Trigonal Ag4GaAl7 from first principles

Ag4GaAl7 was derived from Cu4GaAl7 (Cm; itself made from Al2Cu by substitution) by replacing Cu by Ag.

Method
The geometry is from PBEsol (VASP, 500 eV cutoff) under symmetry constraints. Values from the machine-learned potential MACE-MPA-0 follow a separate relaxation.

Computing times, on virtual CPUs of a shared server
Method | k-points | One run
PBEsol (VASP) | 9×9×9 | 2.7 min on 6 CPUs
MACE-MPA-0 | n/a | under 1 s on 1 CPU
One run is the wall time to compute the 12-atom cell from scratch, at fixed geometry with those k-points, plus any analysis of its bands, orbitals and charges, which differs between methods.

The density of states is a broadened average over interpolated bands, and can be 20% or more from the value at the Fermi level itself.

Structure
Trigonal, R3m (No. 160, hexagonal axes), with a = 4.266 Å, c = 41.777 Å
Al 3a (0, 0, 0.6874), 3a (0, 0, 0.3121), 3a (0, 0, 0.9376), 3a (0, 0, 0.5624), 3a (0, 0, 0.1877), 3a (0, 0, 0.8126), 3a (0, 0, 0.4376)
Ag 3a (0, 0, 0.6249), 3a (0, 0, 0.8750), 3a (0, 0, 0.1253), 3a (0, 0, 0.3747)
Ga 3a (0, 0, 0.0626)

Properties
Property | Method and value
Formation energy (eV/atom) | PBEsol gives −0.026, MACE-MPA-0 gives 0.006
Volume per atom (Å³) | PBEsol gives 18.29, MACE-MPA-0 gives 19.21
Bulk modulus (GPa) | MACE-MPA-0 gives 71
Density of states within 0.4 eV of E_F (states/eV per atom) | PBEsol gives 0.30

It has no band gap in PBEsol, and the states at the Fermi level are mainly Ag p and Al p.

Stability
At 0 K, MACE-MPA-0 finds no imaginary vibration in a supercell of 48 atoms.